Relaxed structures: Sn3Ge13

In Sn3Ge13, one Sn atom in 6 (site 3 of 3) was replaced by Al, Si or Tl. All runs used one cell of 32 atoms, in which the atoms and the lattice relaxed.

Al substituting for Sn (site 3 of 3) in Sn3Ge13 (Cm), 1 in 6, relaxed in r2SCAN:
32
Lattice="0 -8.2553 0 4.7299 4.1276 6.7351 -9.4746 -4.1276 6.7455" pbc="T T T"
Ge -3.514 -6.162 2.53
Al -0.02 -4.128 2.465
Ge -3.514 -2.093 2.53
Ge -0.03 0 2.716
Ge -1.15 -6.152 3.364
Ge -4.725 -4.128 3.414
Ge -1.15 -2.103 3.364
Ge 2.356 0 3.417
Ge -1.15 -6.135 5.829
Sn 2.285 -4.128 5.807
Ge -1.15 -2.12 5.829
Sn -4.825 -8.255 5.853
Ge -4.746 -4.128 5.879
Ge 2.377 0 5.884
Ge -2.364 -4.128 6.604
Ge 4.72 0 6.736
Ge -5.968 -6.101 6.777
Ge -5.968 -2.155 6.777
Ge 1.15 -1.979 6.764
Sn -2.276 0 6.834
Ge 1.15 1.979 6.764
Sn -9.388 -4.128 6.862
Sn -2.386 -4.128 9.207
Ge -5.948 -6.185 9.279
Ge -5.948 -2.071 9.279
Ge -2.374 0 9.436
Ge -7.141 -8.255 9.936
Ge 0.103 -4.128 9.983
Ge -3.606 -6.246 10.163
Ge -3.606 -2.009 10.163
Ge -3.554 -6.11 12.623
Ge -3.554 -2.146 12.623

Al substituting for Sn (site 3 of 3) in Sn3Ge13 (Cm), 1 in 6, relaxed in PBEsol:
32
Lattice="0 -8.2588 0 4.7262 4.1294 6.7302 -9.4575 -4.1294 6.7337" pbc="T T T"
Ge -3.507 -6.164 2.525
Al -0.02 -4.129 2.467
Ge -3.507 -2.095 2.525
Ge -0.03 0 2.718
Ge -1.148 -6.155 3.359
Ge -4.712 -4.129 3.404
Ge -1.148 -2.104 3.359
Ge 2.356 0 3.409
Sn -4.82 -8.259 5.844
Ge -1.146 -6.138 5.824
Sn 2.283 -4.129 5.799
Ge -1.146 -2.121 5.824
Ge -4.736 -4.129 5.868
Ge 2.377 0 5.876
Ge -2.359 -4.129 6.595
Ge 4.714 0 6.732
Ge -5.955 -6.1 6.768
Ge -5.955 -2.159 6.768
Ge 1.152 -1.979 6.757
Sn -2.272 0 6.827
Ge 1.152 1.979 6.757
Sn -9.371 -4.129 6.851
Sn -2.378 -4.129 9.199
Ge -5.934 -6.186 9.267
Ge -5.934 -2.073 9.267
Ge -2.363 0 9.428
Ge -7.124 -8.259 9.917
Ge 0.109 -4.129 9.97
Ge -3.596 -6.249 10.15
Ge -3.596 -2.01 10.15
Ge -3.542 -6.11 12.61
Ge -3.542 -2.149 12.61

Si substituting for Sn (site 3 of 3) in Sn3Ge13 (Cm), 1 in 6, relaxed in r2SCAN:
32
Lattice="0 -8.2426 0 4.7395 4.1213 6.7136 -9.4688 -4.1213 6.7064" pbc="T T T"
Ge -0.009 -4.121 0.031
Ge -3.516 -6.135 2.506
Si -0.007 -4.121 2.456
Ge -3.516 -2.108 2.506
Ge 0.015 0 2.678
Ge -1.137 -6.125 3.332
Ge -1.137 -2.118 3.332
Ge -4.733 -4.121 3.402
Ge 2.383 0 3.42
Sn -4.81 -8.243 5.832
Ge -1.135 -6.11 5.81
Sn 2.278 -4.121 5.804
Ge -1.135 -2.133 5.81
Ge -8.265 -10.231 5.879
Ge -8.265 -6.255 5.879
Ge -4.741 -4.121 5.855
Ge 2.375 0 5.891
Ge -2.363 -4.121 6.575
Ge -5.953 -6.097 6.732
Ge -5.953 -2.146 6.732
Ge 1.151 -1.98 6.732
Ge 1.151 1.98 6.732
Sn -9.394 -4.121 6.79
Sn -2.27 0 6.774
Ge -5.954 -6.173 9.222
Sn -2.37 -4.121 9.173
Ge -5.954 -2.069 9.222
Ge -2.366 0 9.395
Ge -7.172 -8.243 9.887
Ge 0.135 -4.121 9.944
Ge -3.61 -6.236 10.123
Ge -3.61 -2.007 10.123

Si substituting for Sn (site 3 of 3) in Sn3Ge13 (Cm), 1 in 6, relaxed in PBEsol:
32
Lattice="0 -8.245 0 4.7322 4.1225 6.702 -9.4589 -4.1225 6.6981" pbc="T T T"
Ge -0.01 -4.123 0.032
Ge -3.512 -6.134 2.505
Si -0.012 -4.123 2.453
Ge -3.512 -2.111 2.505
Ge 0.011 0 2.677
Ge -1.137 -6.124 3.324
Ge -1.137 -2.121 3.324
Ge -4.727 -4.123 3.396
Ge 2.379 0 3.412
Sn -4.805 -8.245 5.826
Ge -1.134 -6.111 5.802
Sn 2.276 -4.123 5.794
Ge -1.134 -2.134 5.802
Ge -8.256 -10.23 5.873
Ge -8.256 -6.26 5.873
Ge -4.735 -4.123 5.85
Ge 2.373 0 5.883
Ge -2.362 -4.123 6.564
Ge -5.947 -6.097 6.722
Ge -5.947 -2.148 6.722
Ge 1.149 -1.979 6.722
Ge 1.149 1.979 6.722
Sn -9.38 -4.123 6.781
Sn -2.264 0 6.764
Ge -5.952 -6.174 9.21
Sn -2.371 -4.123 9.16
Ge -5.952 -2.071 9.21
Ge -2.367 0 9.382
Ge -7.168 -8.245 9.87
Ge 0.135 -4.123 9.926
Ge -3.61 -6.237 10.105
Ge -3.61 -2.008 10.105

Tl substituting for Sn (site 3 of 3) in Sn3Ge13 (Cm), 1 in 6, relaxed in r2SCAN:
32
Lattice="0 -8.2474 0 4.7777 4.1237 6.7851 -9.5822 -4.1237 6.804" pbc="T T T"
Ge -3.588 -6.165 2.549
Tl -0.005 -4.124 2.461
Ge -3.588 -2.082 2.549
Ge 0.006 0 2.71
Ge 2.386 0 3.44
Ge -1.26 -6.243 3.464
Ge -4.794 -4.124 3.453
Ge -1.26 -2.004 3.464
Sn -4.872 -8.247 5.899
Ge -1.167 -6.145 5.915
Ge -4.802 -4.124 5.928
Sn 2.321 -4.124 5.881
Ge -1.167 -2.102 5.915
Ge 2.389 0 5.907
Ge -2.409 -4.124 6.663
Ge -6.039 -6.101 6.83
Ge -6.039 -2.146 6.83
Ge 1.158 -1.977 6.813
Ge 1.158 1.977 6.813
Sn -9.502 -4.124 6.909
Sn -2.338 0 6.917
Ge -5.981 -6.166 9.348
Sn -2.416 -4.124 9.276
Ge -5.981 -2.081 9.348
Ge -2.399 0 9.512
Ge -7.101 -8.247 10.074
Ge 0.06 -4.124 10.066
Ge -3.632 -6.242 10.232
Ge -3.632 -2.006 10.232
Ge -3.575 -6.126 12.695
Ge -3.575 -2.121 12.695
Ge -4.811 -4.124 13.447

Tl substituting for Sn (site 3 of 3) in Sn3Ge13 (Cm), 1 in 6, relaxed in PBEsol:
32
Lattice="0 -8.2615 0 4.7625 4.1308 6.7834 -9.5252 -4.1308 6.7837" pbc="T T T"
Ge -3.563 -6.174 2.542
Tl -0.018 -4.131 2.465
Ge -3.563 -2.088 2.542
Ge -0.005 0 2.716
Ge -4.757 -4.131 3.439
Ge 2.375 0 3.435
Ge -1.236 -6.247 3.452
Ge -1.236 -2.014 3.452
Sn -4.844 -8.262 5.883
Ge -1.157 -6.154 5.904
Ge -4.77 -4.131 5.912
Sn 2.316 -4.131 5.873
Ge -1.157 -2.108 5.904
Ge 2.384 0 5.901
Ge -2.386 -4.131 6.652
Ge -5.997 -6.108 6.815
Ge -5.997 -2.153 6.815
Ge 1.164 -1.979 6.81
Ge 1.164 1.979 6.81
Sn -9.439 -4.131 6.898
Sn -2.31 0 6.907
Ge -5.944 -6.174 9.328
Sn -2.396 -4.131 9.261
Ge -5.944 -2.088 9.328
Ge -2.372 0 9.497
Ge -7.056 -8.262 10.048
Ge 0.079 -4.131 10.053
Ge -3.602 -6.254 10.216
Ge -3.602 -2.008 10.216
Ge -3.546 -6.134 12.676
Ge -3.546 -2.128 12.676
Ge -4.77 -4.131 13.435
